Relaxed structures: Y2C

In Y2C, a fraction x of the Y atoms was replaced by Sc. Every composition used one cell of 12 atoms with 8 of these sites, and the atoms and the lattice relaxed.

Y2C (R-3m), relaxed in MS-B86bl (VASP):
{"group": "R-3m", "cell": {"a": 3.632, "c": 18.413}, "sites": [["C", "3a", 0, 0, 0], ["Y", "6c", 0, 0, 0.26]]}

Y2C (R-3m), relaxed in HSE12s (our DFT code):
{"group": "R-3m", "cell": {"a": 3.618, "c": 18.333}, "sites": [["C", "3a", 0, 0, 0], ["Y", "6c", 0, 0, 0.2601]]}

Y3ScC2 (R-3m), relaxed in PBEsol (our DFT code):
{"group": "R-3m", "cell": {"a": 6.992, "c": 17.914}, "sites": [["C", "3a", 0, 0, 0], ["C", "9e", 0, 0.5, 0], ["Sc", "6c", 0, 0, 0.2709], ["Y", "18h", 0.0028, 0.5014, 0.743]]}

Y3ScC2 (R-3m), relaxed in MS-B86bl (VASP):
{"group": "R-3m", "cell": {"a": 7.13, "c": 18.051}, "sites": [["C", "3a", 0, 0, 0], ["C", "9e", 0, 0.5, 0], ["Sc", "6c", 0, 0, 0.2696], ["Y", "18h", 0.0026, 0.5013, 0.743]]}

Y3ScC2 (R-3m), relaxed in HSE06 (our DFT code):
{"group": "R-3m", "cell": {"a": 7.093, "c": 17.926}, "sites": [["C", "3a", 0, 0, 0], ["C", "9e", 0, 0.5, 0], ["Sc", "6c", 0, 0, 0.2706], ["Y", "18h", 0.0031, 0.5016, 0.7436]]}

Y3ScC2 (R-3m), relaxed in HSE12s (our DFT code):
{"group": "R-3m", "cell": {"a": 7.091, "c": 17.964}, "sites": [["C", "3a", 0, 0, 0], ["C", "9e", 0, 0.5, 0], ["Sc", "6c", 0, 0, 0.271], ["Y", "18h", 0.0032, 0.5016, 0.7433]]}

YScC (P2/m), relaxed in PBEsol (our DFT code):
{"group": "P2/m", "cell": {"a": 5.914, "b": 3.443, "c": 6.064, "beta": 105.74}, "sites": [["C", "1a", 0, 0, 0], ["C", "1e", 0.5, 0.5, 0], ["Sc", "2n", 0.2236, 0.5, 0.1947], ["Y", "2m", 0.2701, 0, 0.7574]]}

YScC (P2/m), relaxed in MS-B86bl (VASP):
{"group": "P2/m", "cell": {"a": 6.033, "b": 3.514, "c": 6.144, "beta": 106.79}, "sites": [["C", "1a", 0, 0, 0], ["C", "1e", 0.5, 0.5, 0], ["Sc", "2n", 0.2278, 0.5, 0.1974], ["Y", "2m", 0.266, 0, 0.7579]]}

YScC (P2/m), relaxed in HSE06 (our DFT code):
{"group": "P2/m", "cell": {"a": 5.983, "b": 3.493, "c": 6.079, "beta": 106.28}, "sites": [["C", "1a", 0, 0, 0], ["C", "1e", 0.5, 0.5, 0], ["Sc", "2n", 0.2252, 0.5, 0.1948], ["Y", "2m", 0.2681, 0, 0.7544]]}

YScC (P2/m), relaxed in HSE12s (our DFT code):
{"group": "P2/m", "cell": {"a": 5.985, "b": 3.493, "c": 6.088, "beta": 106.3}, "sites": [["C", "1a", 0, 0, 0], ["C", "1e", 0.5, 0.5, 0], ["Sc", "2n", 0.2255, 0.5, 0.1942], ["Y", "2m", 0.268, 0, 0.7553]]}

YSc3C2 (R-3m), relaxed in PBEsol (our DFT code):
{"group": "R-3m", "cell": {"a": 6.732, "c": 17.018}, "sites": [["C", "3a", 0, 0, 0], ["C", "9e", 0, 0.5, 0], ["Sc", "18h", 0.004, 0.502, 0.2639], ["Y", "6c", 0, 0, 0.2485]]}

YSc3C2 (R-3m), relaxed in MS-B86bl (VASP):
{"group": "R-3m", "cell": {"a": 6.87, "c": 17.124}, "sites": [["C", "3b", 0, 0, 0.5], ["C", "9d", 0, 0.5, 0.5], ["Sc", "18h", 0.0037, 0.5018, 0.7629], ["Y", "6c", 0, 0, 0.2514]]}

YSc3C2 (R-3m), relaxed in HSE06 (our DFT code):
{"group": "R-3m", "cell": {"a": 6.811, "c": 16.991}, "sites": [["C", "3b", 0, 0, 0.5], ["C", "9d", 0, 0.5, 0.5], ["Sc", "18h", 0.0048, 0.5024, 0.7635], ["Y", "6c", 0, 0, 0.253]]}

YSc3C2 (R-3m), relaxed in HSE12s (our DFT code):
{"group": "R-3m", "cell": {"a": 6.812, "c": 17.011}, "sites": [["C", "3b", 0, 0, 0.5], ["C", "9d", 0, 0.5, 0.5], ["Sc", "18h", 0.0048, 0.5024, 0.7637], ["Y", "6c", 0, 0, 0.2527]]}

Sc2C (R-3m), relaxed in HSE06 (our DFT code):
{"group": "R-3m", "cell": {"a": 3.333, "c": 16.431}, "sites": [["C", "3a", 0, 0, 0], ["Sc", "6c", 0, 0, 0.2585]]}

Sc2C (R-3m), relaxed in HSE12s (our DFT code):
{"group": "R-3m", "cell": {"a": 3.334, "c": 16.45}, "sites": [["C", "3a", 0, 0, 0], ["Sc", "6c", 0, 0, 0.2588]]}
